Relaxed structures: CuInO2

In CuInO2, one Cu atom in 13 was replaced by Na, Zr or Ir. All runs used one cell of 52 atoms, in which the atoms and the lattice relaxed.

Na substituting for Cu in CuInO2 (R-3m), 1 in 13, relaxed in r2SCAN:
{"group": "R-3", "cell": {"a": 11.919, "c": 17.461}, "sites": [["Cu", "18f", 0.0236, 0.4339, 0.6674], ["Cu", "18f", 0.0533, 0.8667, 0.3354], ["In", "3b", 0, 0, 0.5], ["In", "18f", 0.0256, 0.4349, 0.1671], ["In", "18f", 0.051, 0.872, 0.8281], ["Na", "3a", 0, 0, 0], ["O", "6c", 0, 0, 0.1188], ["O", "18f", 0.0275, 0.4378, 0.5622], ["O", "18f", 0.0279, 0.4375, 0.7726], ["O", "18f", 0.0516, 0.8718, 0.4399], ["O", "18f", 0.0527, 0.8668, 0.2312]]}

Na substituting for Cu in CuInO2 (R-3m), 1 in 13, relaxed in PBEsol:
{"group": "R-3", "cell": {"a": 11.923, "c": 17.412}, "sites": [["Cu", "18f", 0.0227, 0.5897, 0.6675], ["Cu", "18f", 0.0536, 0.1873, 0.3355], ["In", "3b", 0, 0, 0.5], ["In", "18f", 0.0257, 0.5908, 0.1672], ["In", "18f", 0.051, 0.1791, 0.8278], ["Na", "3a", 0, 0, 0], ["O", "6c", 0, 0, 0.119], ["O", "18f", 0.0275, 0.5896, 0.5625], ["O", "18f", 0.028, 0.5904, 0.7724], ["O", "18f", 0.0517, 0.1798, 0.4397], ["O", "18f", 0.0527, 0.1861, 0.2314]]}

Na substituting for Cu in CuInO2 (R-3m), 1 in 13, relaxed in r2SCAN+D3(BJ)-ATM:
{"group": "R-3", "cell": {"a": 11.881, "c": 17.445}, "sites": [["Cu", "18f", 0.0235, 0.5898, 0.6675], ["Cu", "18f", 0.0533, 0.1865, 0.3354], ["In", "3b", 0, 0, 0.5], ["In", "18f", 0.0256, 0.5907, 0.1671], ["In", "18f", 0.0511, 0.1791, 0.8282], ["Na", "3a", 0, 0, 0], ["O", "6c", 0, 0, 0.1185], ["O", "18f", 0.0276, 0.5897, 0.5623], ["O", "18f", 0.0279, 0.5905, 0.7725], ["O", "18f", 0.0516, 0.1798, 0.4398], ["O", "18f", 0.0527, 0.1858, 0.2312]]}

Zr substituting for Cu in CuInO2 (R-3m), 1 in 13, relaxed in r2SCAN:
52
Lattice="4.946 4.8226 -5.6951 1.6228 -6.7531 -5.7183 -6.7302 1.9417 -5.8008" pbc="T T T"
O -0.145 0.024 -15.581
In -0.154 1.87 -14.461
In -1.842 -0.972 -14.375
In 1.549 -0.971 -14.164
O -0.194 -1.894 -13.287
O -1.768 0.961 -13.343
O 1.447 1.004 -13.316
Cu 3.182 -2.037 -11.458
Cu -0.178 -1.9 -11.457
Cu -3.5 -1.79 -11.459
Cu -1.744 0.933 -11.504
Cu 1.469 0.977 -11.473
Zr -1.112 5.707 -11.49
Cu 0.679 3.373 -11.274
O -0.681 4.326 -10.026
O 1.616 0.727 -9.661
O -1.776 0.992 -9.676
O -3.52 3.891 -9.747
O -1.768 -4.794 -9.61
O 3.258 -1.959 -9.628
O -0.124 -1.919 -9.635
O -3.5 -1.823 -9.611
O 4.962 0.964 -9.577
In 1.607 2.858 -8.898
In -1.78 2.947 -8.71
In 1.555 -2.875 -8.592
In -1.782 -2.849 -8.603
In -0.098 0.034 -8.576
In -3.44 0.087 -8.554
In 3.244 -0.043 -8.531
O -1.789 -0.92 -7.575
O -3.433 2.044 -7.564
O -0.112 2.029 -7.626
O 3.201 1.958 -7.622
O 1.565 4.751 -7.573
O -0.119 -3.829 -7.526
O 3.215 -3.831 -7.489
O 1.556 -0.99 -7.493
O -5.179 -0.512 -7.22
Cu -0.082 2.011 -5.775
Cu 3.169 2.052 -5.787
Cu -0.031 -3.794 -5.711
Cu 1.615 -1.002 -5.679
Cu -1.729 -0.869 -5.749
Cu -3.418 1.991 -5.726
O 1.655 -0.941 -3.853
O -1.507 -0.805 -3.932
O -0.061 1.947 -3.915
In -0.035 -1.932 -2.952
In -1.704 0.991 -2.797
In 1.595 1.01 -2.847
O -0.01 -0.012 -1.634

Zr substituting for Cu in CuInO2 (R-3m), 1 in 13, relaxed in PBEsol:
52
Lattice="4.9542 4.822 -5.6858 1.6257 -6.7591 -5.7145 -6.726 1.9355 -5.783" pbc="T T T"
O -0.097 -0.008 -15.572
In -0.137 1.852 -14.458
In -1.829 -0.982 -14.347
In 1.557 -0.979 -14.133
O -0.183 -1.91 -13.262
O -1.746 0.95 -13.318
O 1.462 1.007 -13.281
Cu -1.72 0.919 -11.487
Cu 1.478 0.999 -11.451
Zr -1.066 5.681 -11.473
Cu 3.183 -2.049 -11.433
Cu -0.17 -1.904 -11.44
Cu -3.489 -1.789 -11.447
Cu 0.692 3.381 -11.254
O -0.634 4.278 -10.013
O -1.766 0.988 -9.666
O -3.501 3.886 -9.725
O -1.772 -4.812 -9.604
O 3.264 -1.959 -9.617
O -0.116 -1.916 -9.627
O -3.489 -1.831 -9.612
O 1.616 0.78 -9.646
O 4.962 0.958 -9.579
In 1.609 2.863 -8.819
In -1.773 2.937 -8.683
In -1.777 -2.856 -8.599
In 1.56 -2.88 -8.583
In -0.096 0.031 -8.561
In -3.436 0.076 -8.551
In 3.253 -0.042 -8.521
O -1.791 -0.93 -7.554
O -0.107 2.022 -7.592
O 3.226 1.955 -7.587
O -0.116 -3.832 -7.518
O 3.22 -3.838 -7.483
O 1.561 -0.986 -7.487
O -3.435 2.028 -7.538
O 1.576 4.747 -7.539
O -5.152 -0.504 -7.193
Cu -0.084 2.006 -5.754
Cu 3.192 2.044 -5.767
Cu -0.031 -3.782 -5.712
Cu 1.613 -1.007 -5.68
Cu -1.753 -0.893 -5.738
Cu -3.406 1.971 -5.711
O 1.648 -0.938 -3.862
O -1.553 -0.827 -3.928
O -0.064 1.937 -3.908
In -0.036 -1.937 -2.96
In -1.703 0.987 -2.784
In 1.596 1.008 -2.842
O -0.016 -0.034 -1.61

Zr substituting for Cu in CuInO2 (R-3m), 1 in 13, relaxed in r2SCAN+D3(BJ)-ATM:
52
Lattice="4.9257 4.8092 -5.6916 1.6152 -6.7212 -5.7044 -6.7106 1.941 -5.8002" pbc="T T T"
O -0.156 0.051 -15.564
In -1.84 -0.95 -14.365
In -0.162 1.891 -14.432
In 1.537 -0.952 -14.152
O -0.201 -1.87 -13.272
O -1.77 0.975 -13.325
O 1.437 1.016 -13.3
Cu -1.743 0.938 -11.49
Cu 1.46 0.97 -11.462
Zr -1.12 5.698 -11.482
Cu 3.162 -2.022 -11.444
Cu -0.182 -1.879 -11.445
Cu -3.491 -1.766 -11.447
Cu 0.667 3.358 -11.276
O -0.687 4.319 -10.023
O 1.608 0.722 -9.653
O -1.773 0.994 -9.666
O -3.515 3.883 -9.745
O -1.76 -4.769 -9.595
O -0.126 -1.902 -9.625
O 3.244 -1.941 -9.617
O -3.488 -1.807 -9.602
O 4.938 0.967 -9.565
In 1.592 2.856 -8.907
In -1.778 2.945 -8.706
In 1.547 -2.854 -8.581
In -1.779 -2.829 -8.593
In -0.101 0.044 -8.563
In 3.23 -0.034 -8.515
In -3.434 0.095 -8.544
O -1.786 -0.907 -7.565
O -3.425 2.047 -7.558
O -0.114 2.034 -7.62
O 3.176 1.964 -7.616
O 1.553 4.735 -7.57
O -0.122 -3.801 -7.511
O 3.202 -3.803 -7.475
O 1.544 -0.976 -7.479
O -5.17 -0.521 -7.223
Cu -0.083 2.011 -5.771
Cu 3.145 2.057 -5.783
Cu -0.034 -3.77 -5.699
Cu 1.606 -0.993 -5.669
Cu -1.72 -0.855 -5.743
Cu -3.403 1.989 -5.723
O -1.502 -0.796 -3.93
O -0.062 1.942 -3.914
O 1.649 -0.935 -3.846
In -0.039 -1.921 -2.945
In -1.698 0.991 -2.789
In 1.588 1.01 -2.842
O -0.012 -0.006 -1.632

Ir substituting for Cu in CuInO2 (R-3m), 1 in 13, spin-polarized, relaxed in r2SCAN:
{"group": "R-3", "cell": {"a": 11.917, "c": 17.404}, "sites": [["Cu", "18f", 0.0455, 0.4497, 0.6678], ["Cu", "18f", 0.0505, 0.8709, 0.3348], ["In", "3b", 0, 0, 0.5], ["In", "18f", 0.0249, 0.4356, 0.1664], ["In", "18f", 0.0519, 0.8695, 0.8279], ["Ir", "3a", 0, 0, 0], ["O", "6c", 0, 0, 0.1101], ["O", "18f", 0.0289, 0.4371, 0.774], ["O", "18f", 0.0317, 0.4399, 0.5615], ["O", "18f", 0.051, 0.8716, 0.23], ["O", "18f", 0.0511, 0.8713, 0.4396]]}

Ir substituting for Cu in CuInO2 (R-3m), 1 in 13, spin-polarized, relaxed in PBEsol:
{"group": "R-3", "cell": {"a": 11.897, "c": 17.378}, "sites": [["Cu", "18f", 0.05, 0.871, 0.3358], ["Cu", "18f", 0.0639, 0.4634, 0.6682], ["In", "3b", 0, 0, 0.5], ["In", "18f", 0.0242, 0.4346, 0.166], ["In", "18f", 0.052, 0.8692, 0.8259], ["Ir", "3a", 0, 0, 0], ["O", "6c", 0, 0, 0.1101], ["O", "18f", 0.0315, 0.4391, 0.7739], ["O", "18f", 0.0345, 0.4421, 0.5622], ["O", "18f", 0.0508, 0.8714, 0.2317], ["O", "18f", 0.0513, 0.8709, 0.4399]]}

Ir substituting for Cu in CuInO2 (R-3m), 1 in 13, spin-polarized, relaxed in r2SCAN+D3(BJ)-ATM:
{"group": "R-3", "cell": {"a": 11.878, "c": 17.39}, "sites": [["Cu", "18f", 0.0464, 0.4503, 0.6678], ["Cu", "18f", 0.0505, 0.8708, 0.3349], ["In", "3b", 0, 0, 0.5], ["In", "18f", 0.0249, 0.4356, 0.1664], ["In", "18f", 0.0519, 0.8694, 0.8277], ["Ir", "3a", 0, 0, 0], ["O", "6c", 0, 0, 0.1102], ["O", "18f", 0.029, 0.4372, 0.7739], ["O", "18f", 0.0319, 0.44, 0.5616], ["O", "18f", 0.051, 0.8715, 0.2301], ["O", "18f", 0.0511, 0.8713, 0.4396]]}
